Relaxed structures: Hf3PTe3

In Hf3PTe3, one Te atom in 12 (4-fold site) was replaced by Se or I. All runs used one cell of 28 atoms, in which the atoms and the lattice relaxed.

Hf3PTe3 (P21/m), relaxed in PBEsol:
{"group": "P2_1/m", "cell": {"a": 7.939, "b": 3.825, "c": 10.925, "beta": 90.02}, "sites": [["Hf", "2e", 0.0974, 0.75, 0.6137], ["Hf", "2e", 0.1125, 0.75, 0.151], ["Hf", "2e", 0.3194, 0.25, 0.3785], ["P", "2e", 0.1129, 0.75, 0.3811], ["Te", "2e", 0.1545, 0.75, 0.8785], ["Te", "2e", 0.3762, 0.25, 0.1229], ["Te", "2e", 0.3863, 0.25, 0.6363]]}

Hf3PTe3 (P21/m), relaxed in HSE12s:
{"group": "P2_1/m", "cell": {"a": 8.003, "b": 3.898, "c": 11.086, "beta": 90.19}, "sites": [["Hf", "2e", 0.0956, 0.75, 0.3869], ["Hf", "2e", 0.1153, 0.75, 0.8465], ["Hf", "2e", 0.3172, 0.25, 0.6224], ["P", "2e", 0.1131, 0.75, 0.6183], ["Te", "2e", 0.1463, 0.75, 0.1228], ["Te", "2e", 0.3736, 0.25, 0.875], ["Te", "2e", 0.384, 0.25, 0.3686]]}

Hf3PTe3 (P21/m), relaxed in HSE06:
{"group": "P2_1/m", "cell": {"a": 8.003, "b": 3.896, "c": 11.081, "beta": 90.17}, "sites": [["Hf", "2e", 0.0958, 0.75, 0.3869], ["Hf", "2e", 0.1147, 0.75, 0.8462], ["Hf", "2e", 0.3167, 0.25, 0.622], ["P", "2e", 0.1129, 0.75, 0.6182], ["Te", "2e", 0.147, 0.75, 0.1226], ["Te", "2e", 0.3733, 0.25, 0.8748], ["Te", "2e", 0.3843, 0.25, 0.3681]]}

Se substituting for Te (4-fold site) in Hf3PTe3 (P21/m), 1 in 12, relaxed in r2SCAN:
28
Lattice="0 -7.8072 0 8.0169 0 -0.0116 -0.0388 3.9036 11.0425" pbc="T T T"
Se 0.961 -4.879 1.402
Te 4.995 -4.879 1.363
Te 1.154 -0.976 1.356
Te 5.055 -0.976 1.352
Hf 7.113 -6.785 1.675
Hf 7.113 -2.973 1.675
Te 3.058 -2.936 4.055
Hf 5.466 -0.976 4.139
Te 3.058 0.984 4.055
Hf 0.747 -4.879 4.211
Hf 5.473 -4.879 4.153
P 7.098 -2.923 4.198
P 7.098 0.972 4.198
Hf 0.753 -0.976 4.278
P 0.892 -4.879 6.806
Hf 7.244 -2.928 6.758
Hf 7.244 0.976 6.758
Hf 2.521 -2.934 6.878
P 0.897 -0.976 6.853
Hf 2.521 0.983 6.878
Te 4.925 -4.879 6.965
Te 4.919 -0.976 6.952
Hf 0.905 2.928 9.344
Hf 0.908 -0.976 9.392
Te 2.962 -2.922 9.691
Te 6.827 -2.926 9.678
Te 2.962 0.97 9.691
Te 6.827 0.974 9.678

Se substituting for Te (4-fold site) in Hf3PTe3 (P21/m), 1 in 12, relaxed in PBEsol:
28
Lattice="0 -7.6375 0 7.9377 0 0.011 -0.0076 3.8188 10.8323" pbc="T T T"
Se 1.037 -4.773 1.337
Te 4.94 -4.773 1.321
Te 1.234 -0.955 1.32
Te 4.985 -0.955 1.312
Hf 7.081 -6.646 1.626
Hf 7.081 -2.901 1.626
Te 3.067 -2.872 3.918
Te 3.067 0.963 3.918
Hf 0.775 -4.773 4.113
Hf 5.411 -4.773 4.1
P 7.045 -2.859 4.129
Hf 5.399 -0.955 4.089
P 7.045 0.95 4.129
Hf 0.779 -0.955 4.196
P 0.905 -4.773 6.681
Hf 2.539 -2.862 6.741
Hf 7.172 -2.866 6.658
Hf 2.539 0.952 6.741
Hf 7.172 0.957 6.658
P 0.897 -0.955 6.753
Te 4.869 -4.773 6.909
Te 4.868 -0.955 6.904
Hf 0.886 2.864 9.206
Hf 0.887 -0.955 9.294
Te 2.979 -2.859 9.539
Te 6.692 -2.868 9.525
Te 2.979 0.95 9.539
Te 6.692 0.958 9.525

Se substituting for Te (4-fold site) in Hf3PTe3 (P21/m), 1 in 12, relaxed in HSE12s:
28
Lattice="0 -7.7758 0 8.0032 0 -0.0057 -0.0307 3.8879 10.9997" pbc="T T T"
Te 1.179 -0.972 1.347
Te 5.047 -0.972 1.345
Se 0.975 -4.86 1.389
Te 4.995 -4.86 1.358
Hf 7.112 -6.764 1.664
Hf 7.112 -2.956 1.664
Te 3.063 -2.923 4.027
Te 3.063 0.979 4.027
Hf 5.457 -4.86 4.146
Hf 5.452 -0.972 4.13
Hf 0.757 -4.86 4.193
P 7.09 -2.914 4.186
P 7.09 0.97 4.186
Hf 0.758 -0.972 4.259
Hf 7.232 -2.917 6.74
Hf 7.232 0.973 6.74
P 0.894 -4.86 6.78
Hf 2.53 -2.924 6.849
P 0.899 -0.972 6.83
Hf 2.53 0.98 6.849
Te 4.91 -0.972 6.943
Te 4.916 -4.86 6.959
Hf 0.896 2.916 9.318
Hf 0.902 -0.972 9.373
Te 6.799 -2.914 9.648
Te 6.799 0.97 9.648
Te 2.962 -2.911 9.659
Te 2.962 0.967 9.659

Se substituting for Te (4-fold site) in Hf3PTe3 (P21/m), 1 in 12, relaxed in HSE06:
28
Lattice="0 -7.7732 0 8.0032 0 -0.0037 -0.0279 3.8866 10.9964" pbc="T T T"
Te 1.185 -0.972 1.344
Te 5.05 -0.972 1.348
Se 0.983 -4.858 1.388
Te 4.998 -4.858 1.361
Hf 7.118 -6.762 1.669
Hf 7.118 -2.955 1.669
Te 3.066 -2.922 4.021
Te 3.066 0.979 4.021
Hf 5.457 -0.972 4.135
Hf 0.761 -4.858 4.192
Hf 5.461 -4.858 4.151
P 7.093 -2.913 4.188
P 7.093 0.969 4.188
Hf 0.76 -0.972 4.256
Hf 7.232 -2.916 6.741
Hf 7.232 0.972 6.741
P 0.892 -4.858 6.777
Hf 2.528 -2.926 6.843
P 0.901 -0.972 6.826
Hf 2.528 0.983 6.843
Te 4.909 -0.972 6.948
Te 4.915 -4.858 6.964
Hf 0.894 2.915 9.312
Hf 0.9 -0.972 9.366
Te 6.796 -2.913 9.649
Te 6.796 0.969 9.649
Te 2.961 -2.91 9.654
Te 2.961 0.967 9.654

I substituting for Te (4-fold site) in Hf3PTe3 (P21/m), 1 in 12, relaxed in r2SCAN:
28
Lattice="0 -7.8295 0 8.0069 0 -0.0387 -0.0768 3.9148 11.2608" pbc="T T T"
I 1.102 -4.893 1.387
Te 5.04 -4.893 1.393
Te 1.095 -0.979 1.382
Te 4.941 -0.979 1.395
Hf 6.986 -6.926 1.801
Hf 6.986 -2.861 1.801
Hf 5.445 -4.893 4.225
Te 3.019 -2.95 4.162
Hf 5.433 -0.979 4.222
Te 3.019 0.993 4.162
P 7.055 -2.932 4.306
Hf 0.731 -0.979 4.344
P 7.055 0.975 4.306
Hf 0.696 -4.893 4.433
Hf 7.204 -2.928 6.863
P 0.853 -0.979 6.87
Hf 7.204 0.97 6.863
P 0.896 -4.893 6.957
Hf 2.509 -2.885 6.995
Hf 2.509 0.927 6.995
Te 4.904 -4.893 7.055
Te 4.903 -0.979 7.056
Hf 0.909 -0.979 9.348
Hf 0.912 2.936 9.469
Te 2.945 -2.922 9.817
Te 6.863 -2.923 9.843
Te 2.945 0.965 9.817
Te 6.863 0.966 9.843

I substituting for Te (4-fold site) in Hf3PTe3 (P21/m), 1 in 12, relaxed in PBEsol:
28
Lattice="0 -7.6556 0 7.9364 0 -0.0142 -0.0428 3.8278 11.0082" pbc="T T T"
I 1.171 -4.785 1.319
Te 4.971 -4.785 1.345
Te 1.182 -0.957 1.327
Te 4.894 -0.957 1.348
Hf 6.97 -6.759 1.723
Hf 6.97 -2.811 1.723
Te 3.032 -2.882 3.996
Te 3.032 0.968 3.996
Hf 5.378 -4.785 4.164
P 7.006 -2.869 4.219
Hf 0.747 -0.957 4.228
Hf 5.369 -0.957 4.162
P 7.006 0.956 4.219
Hf 0.732 -4.785 4.314
P 0.879 -0.957 6.735
P 0.895 -4.785 6.817
Hf 2.533 -2.85 6.827
Hf 7.146 -2.869 6.75
Hf 2.533 0.936 6.827
Hf 7.146 0.955 6.75
Te 4.856 -4.785 6.998
Te 4.859 -0.957 6.991
Hf 0.903 -0.957 9.2
Hf 0.891 2.871 9.314
Te 2.966 -2.861 9.638
Te 2.966 0.947 9.638
Te 6.739 -2.853 9.674
Te 6.739 0.939 9.674

I substituting for Te (4-fold site) in Hf3PTe3 (P21/m), 1 in 12, relaxed in HSE12s:
28
Lattice="0 -7.7903 0 7.9987 0 -0.0368 -0.0742 3.8952 11.2124" pbc="T T T"
I 1.113 -4.869 1.358
Te 5.03 -4.869 1.381
Te 1.108 -0.974 1.382
Te 4.943 -0.974 1.387
Hf 6.991 -6.878 1.789
Hf 6.991 -2.86 1.789
Te 3.021 -2.947 4.126
Te 3.021 1 4.126
Hf 5.436 -4.869 4.215
Hf 5.408 -0.974 4.209
P 7.046 -2.905 4.291
Hf 0.756 -0.974 4.338
P 7.046 0.958 4.291
Hf 0.676 -4.869 4.388
Hf 7.193 -2.899 6.838
P 0.845 -0.974 6.847
Hf 7.193 0.951 6.838
P 0.907 -4.869 6.921
Te 4.899 -4.869 7.041
Hf 2.52 -2.837 6.958
Hf 2.52 0.89 6.958
Te 4.892 -0.974 7.05
Hf 0.904 -0.974 9.317
Hf 0.905 2.921 9.441
Te 2.946 -2.912 9.779
Te 6.844 -2.909 9.81
Te 2.946 0.964 9.779
Te 6.844 0.961 9.81

I substituting for Te (4-fold site) in Hf3PTe3 (P21/m), 1 in 12, relaxed in HSE06:
28
Lattice="0 -7.7826 0 8.0097 0 -0.034 -0.0704 3.8913 11.2108" pbc="T T T"
I 1.115 -4.864 1.345
Te 5.04 -4.864 1.384
Te 1.111 -0.973 1.387
Te 4.951 -0.973 1.383
Hf 7.004 -6.871 1.796
Hf 7.004 -2.857 1.796
Te 3.026 -2.953 4.126
Te 3.026 1.007 4.126
Hf 5.451 -4.864 4.218
Hf 5.412 -0.973 4.202
P 7.056 -2.894 4.296
Hf 0.774 -0.973 4.349
P 7.056 0.949 4.296
Hf 0.659 -4.864 4.375
Hf 7.203 -2.884 6.842
P 0.84 -0.973 6.849
Hf 7.203 0.938 6.842
P 0.919 -4.864 6.913
Te 4.911 -4.864 7.042
Hf 2.53 -2.805 6.959
Hf 2.53 0.859 6.959
Te 4.902 -0.973 7.054
Hf 0.906 -0.973 9.313
Hf 0.909 2.918 9.438
Te 2.952 -2.911 9.778
Te 6.855 -2.907 9.814
Te 2.952 0.966 9.778
Te 6.855 0.961 9.814
